Relaxed structures: AuAg4In

In AuAg4In, a fraction x of the In atoms was replaced by Sn. Every composition used one cell of 12 atoms with 2 of these sites, and the atoms and the lattice relaxed.

AuAg4In (P-1), relaxed in PBEsol (VASP):
{"group": "P-1", "cell": {"a": 4.182, "b": 5.035, "c": 5.753, "alpha": 107.17, "beta": 90.1, "gamma": 114.43}, "sites": [["Ag", "2i", 0.3325, 0.6653, 0.1641], ["Ag", "2i", 0.3328, 0.6656, 0.6698], ["Au", "1a", 0, 0, 0], ["In", "1b", 0, 0, 0.5]]}

Au2Ag8InSn (P-1), relaxed in r2SCAN (VASP):
{"group": "P-1", "cell": {"a": 5.152, "b": 6.438, "c": 7.215, "alpha": 109.45, "beta": 90.49, "gamma": 103.76}, "sites": [["Ag", "2i", 0.0852, 0.7527, 0.0817], ["Ag", "2i", 0.1661, 0.5017, 0.6655], ["Ag", "2i", 0.3345, 0.9976, 0.8331], ["Ag", "2i", 0.4135, 0.7491, 0.4196], ["Au", "2i", 0.2468, 0.2481, 0.2522], ["In", "1b", 0, 0, 0.5], ["Sn", "1e", 0.5, 0.5, 0]]}

AuAg4Sn (P-1), relaxed in PBEsol (VASP):
{"group": "P-1", "cell": {"a": 4.21, "b": 5.064, "c": 5.781, "alpha": 107.52, "beta": 90.15, "gamma": 114.31}, "sites": [["Ag", "2i", 0.3315, 0.6628, 0.1625], ["Ag", "2i", 0.3324, 0.6643, 0.6713], ["Au", "1a", 0, 0, 0], ["Sn", "1b", 0, 0, 0.5]]}
